Relaxed structures: SrMo6S8

In SrMo6S8, one S atom in 16 (3-fold site) was replaced by P, Se or Br. All runs used one cell of 30 atoms, in which the atoms and the lattice relaxed.

SrMo6S8 (R-3), relaxed in r2SCAN:
{"group": "R-3", "cell": {"a": 9.289, "c": 11.614}, "sites": [["Mo", "18f", 0.0134, 0.1709, 0.4048], ["S", "6c", 0, 0, 0.2463], ["S", "18f", 0.0106, 0.376, 0.2509], ["Sr", "3a", 0, 0, 0]]}

SrMo6S8 (R-3), relaxed in HSE06:
{"group": "R-3", "cell": {"a": 9.257, "c": 11.569}, "sites": [["Mo", "18f", 0.014, 0.1702, 0.4056], ["S", "6c", 0, 0, 0.247], ["S", "18f", 0.0109, 0.3773, 0.2507], ["Sr", "3a", 0, 0, 0]]}

SrMo6S8 (R-3), relaxed in HISS:
{"group": "R-3", "cell": {"a": 9.251, "c": 11.545}, "sites": [["Mo", "18f", 0.0134, 0.1687, 0.4063], ["S", "6c", 0, 0, 0.2473], ["S", "18f", 0.0115, 0.3773, 0.2508], ["Sr", "3a", 0, 0, 0]]}

P substituting for S (3-fold site) in SrMo6S8 (R-3), 1 in 16, relaxed in r2SCAN:
{"group": "R3", "cell": {"a": 9.264, "c": 23.409}, "sites": [["Mo", "9b", 0.0117, 0.8413, 0.2973], ["Mo", "9b", 0.0137, 0.8426, 0.7976], ["Mo", "9b", 0.1699, 0.013, 0.7022], ["Mo", "9b", 0.1699, 0.0119, 0.2031], ["P", "3a", 0, 0, 0.8774], ["S", "3a", 0, 0, 0.1244], ["S", "3a", 0, 0, 0.3763], ["S", "3a", 0, 0, 0.6232], ["S", "9b", 0.0102, 0.6361, 0.374], ["S", "9b", 0.0104, 0.6403, 0.8759], ["S", "9b", 0.0408, 0.3434, 0.4571], ["S", "9b", 0.0415, 0.3432, 0.9585], ["Sr", "3a", 0, 0, 0.0023], ["Sr", "3a", 0, 0, 0.4995]]}

P substituting for S (3-fold site) in SrMo6S8 (R-3), 1 in 16, relaxed in PBEsol:
{"group": "R3", "cell": {"a": 9.051, "c": 23.16}, "sites": [["Mo", "9b", 0.0131, 0.176, 0.799], ["Mo", "9b", 0.0142, 0.1763, 0.2999], ["Mo", "9b", 0.1703, 0.6805, 0.3674], ["Mo", "9b", 0.1708, 0.6817, 0.8674], ["P", "3a", 0, 0, 0.1213], ["S", "3a", 0, 0, 0.3782], ["S", "3a", 0, 0, 0.6225], ["S", "3a", 0, 0, 0.8768], ["S", "9b", 0.0075, 0.3715, 0.8769], ["S", "9b", 0.0076, 0.3727, 0.3762], ["S", "9b", 0.0345, 0.6926, 0.4563], ["S", "9b", 0.0387, 0.697, 0.958], ["Sr", "3a", 0, 0, 0.5004], ["Sr", "3a", 0, 0, 0.9979]]}

P substituting for S (3-fold site) in SrMo6S8 (R-3), 1 in 16, relaxed in HSE06:
{"group": "R3", "cell": {"a": 9.225, "c": 23.338}, "sites": [["Mo", "9b", 0.0119, 0.1688, 0.7964], ["Mo", "9b", 0.0136, 0.1692, 0.2977], ["Mo", "9b", 0.1697, 0.158, 0.7031], ["Mo", "9b", 0.1707, 0.1561, 0.2028], ["P", "3a", 0, 0, 0.1227], ["S", "3a", 0, 0, 0.3765], ["S", "3a", 0, 0, 0.6241], ["S", "3a", 0, 0, 0.8752], ["S", "9b", 0.01, 0.3756, 0.3747], ["S", "9b", 0.0109, 0.3753, 0.8767], ["S", "9b", 0.0365, 0.6925, 0.4572], ["S", "9b", 0.0419, 0.6977, 0.9593], ["Sr", "3a", 0, 0, 0.5007], ["Sr", "3a", 0, 0, 0.9973]]}

Se substituting for S (3-fold site) in SrMo6S8 (R-3), 1 in 16, relaxed in r2SCAN:
{"group": "R3", "cell": {"a": 9.29, "c": 23.396}, "sites": [["Mo", "9b", 0.0131, 0.1706, 0.298], ["Mo", "9b", 0.0137, 0.1711, 0.797], ["Mo", "9b", 0.1708, 0.1575, 0.7028], ["Mo", "9b", 0.1718, 0.1586, 0.2038], ["S", "3a", 0, 0, 0.3769], ["S", "3a", 0, 0, 0.6239], ["S", "3a", 0, 0, 0.8752], ["S", "9b", 0.0107, 0.3762, 0.3744], ["S", "9b", 0.0109, 0.3757, 0.8753], ["S", "9b", 0.0425, 0.6985, 0.9594], ["S", "9b", 0.0431, 0.6993, 0.4589], ["Se", "3a", 0, 0, 0.1194], ["Sr", "3a", 0, 0, 0.5004], ["Sr", "3a", 0, 0, 0.9951]]}

Se substituting for S (3-fold site) in SrMo6S8 (R-3), 1 in 16, relaxed in PBEsol:
{"group": "R3", "cell": {"a": 9.083, "c": 23.155}, "sites": [["Mo", "9b", 0.0144, 0.8368, 0.7981], ["Mo", "9b", 0.0147, 0.8382, 0.2989], ["Mo", "9b", 0.1713, 0.4904, 0.367], ["Mo", "9b", 0.1714, 0.4897, 0.8678], ["S", "3a", 0, 0, 0.1237], ["S", "3a", 0, 0, 0.3771], ["S", "3a", 0, 0, 0.6221], ["S", "9b", 0.0081, 0.6341, 0.8755], ["S", "9b", 0.0085, 0.6353, 0.3751], ["S", "9b", 0.0399, 0.3421, 0.457], ["S", "9b", 0.0404, 0.3414, 0.9576], ["Se", "3a", 0, 0, 0.8818], ["Sr", "3a", 0, 0, 0.0049], ["Sr", "3a", 0, 0, 0.4996]]}

Se substituting for S (3-fold site) in SrMo6S8 (R-3), 1 in 16, relaxed in HSE06:
{"group": "R3", "cell": {"a": 9.254, "c": 23.316}, "sites": [["Mo", "9b", 0.0138, 0.8436, 0.2968], ["Mo", "9b", 0.0138, 0.8427, 0.7958], ["Mo", "9b", 0.1698, 0.0137, 0.7023], ["Mo", "9b", 0.1704, 0.0143, 0.2034], ["S", "3a", 0, 0, 0.1251], ["S", "3a", 0, 0, 0.3757], ["S", "3a", 0, 0, 0.6234], ["S", "9b", 0.0105, 0.6333, 0.8747], ["S", "9b", 0.0109, 0.634, 0.3741], ["S", "9b", 0.0434, 0.3444, 0.4577], ["S", "9b", 0.0442, 0.3441, 0.9588], ["Se", "3a", 0, 0, 0.8802], ["Sr", "3a", 0, 0, 0.005], ["Sr", "3a", 0, 0, 0.4996]]}

Br substituting for S (3-fold site) in SrMo6S8 (R-3), 1 in 16, relaxed in r2SCAN:
{"group": "R3", "cell": {"a": 9.292, "c": 23.428}, "sites": [["Br", "3a", 0, 0, 0.883], ["Mo", "9b", 0.0129, 0.8407, 0.7946], ["Mo", "9b", 0.0143, 0.8434, 0.2972], ["Mo", "9b", 0.1707, 0.0127, 0.702], ["Mo", "9b", 0.1711, 0.0136, 0.2032], ["S", "3a", 0, 0, 0.1253], ["S", "3a", 0, 0, 0.376], ["S", "3a", 0, 0, 0.6231], ["S", "9b", 0.0101, 0.6337, 0.3739], ["S", "9b", 0.0104, 0.6332, 0.8736], ["S", "9b", 0.0428, 0.3446, 0.4584], ["S", "9b", 0.043, 0.3435, 0.9591], ["Sr", "3a", 0, 0, 0.0072], ["Sr", "3a", 0, 0, 0.4997]]}

Br substituting for S (3-fold site) in SrMo6S8 (R-3), 1 in 16, relaxed in PBEsol:
{"group": "R3", "cell": {"a": 9.105, "c": 23.172}, "sites": [["Br", "3a", 0, 0, 0.1171], ["Mo", "9b", 0.0142, 0.1757, 0.2992], ["Mo", "9b", 0.0155, 0.1762, 0.7982], ["Mo", "9b", 0.1705, 0.6808, 0.8704], ["Mo", "9b", 0.1731, 0.6825, 0.3683], ["S", "3a", 0, 0, 0.3775], ["S", "3a", 0, 0, 0.6233], ["S", "3a", 0, 0, 0.8756], ["S", "9b", 0.007, 0.3747, 0.3751], ["S", "9b", 0.0083, 0.3743, 0.8758], ["S", "9b", 0.0411, 0.7001, 0.9584], ["S", "9b", 0.0425, 0.7023, 0.4589], ["Sr", "3a", 0, 0, 0.5004], ["Sr", "3a", 0, 0, 0.9933]]}

Br substituting for S (3-fold site) in SrMo6S8 (R-3), 1 in 16, relaxed in HSE06:
{"group": "R3", "cell": {"a": 9.257, "c": 23.327}, "sites": [["Br", "3a", 0, 0, 0.8825], ["Mo", "9b", 0.0129, 0.8417, 0.7945], ["Mo", "9b", 0.0152, 0.8447, 0.297], ["Mo", "9b", 0.1699, 0.0129, 0.7023], ["Mo", "9b", 0.1706, 0.0141, 0.2034], ["S", "3a", 0, 0, 0.1255], ["S", "3a", 0, 0, 0.3756], ["S", "3a", 0, 0, 0.6234], ["S", "9b", 0.0105, 0.6334, 0.374], ["S", "9b", 0.0112, 0.6329, 0.8736], ["S", "9b", 0.0436, 0.3449, 0.4584], ["S", "9b", 0.044, 0.3441, 0.9588], ["Sr", "3a", 0, 0, 0.0072], ["Sr", "3a", 0, 0, 0.4998]]}

Br substituting for S (3-fold site) in SrMo6S8 (R-3), 1 in 16, relaxed in HISS:
{"group": "R3", "cell": {"a": 9.253, "c": 23.294}, "sites": [["Br", "3a", 0, 0, 0.1173], ["Mo", "9b", 0.0122, 0.1679, 0.2972], ["Mo", "9b", 0.0135, 0.1695, 0.7963], ["Mo", "9b", 0.1692, 0.1544, 0.7033], ["Mo", "9b", 0.1695, 0.1573, 0.2059], ["S", "3a", 0, 0, 0.3767], ["S", "3a", 0, 0, 0.6246], ["S", "3a", 0, 0, 0.8742], ["S", "9b", 0.0117, 0.3762, 0.8748], ["S", "9b", 0.0118, 0.3776, 0.3745], ["S", "9b", 0.0434, 0.6993, 0.9597], ["S", "9b", 0.0451, 0.6991, 0.4597], ["Sr", "3a", 0, 0, 0.5002], ["Sr", "3a", 0, 0, 0.9928]]}
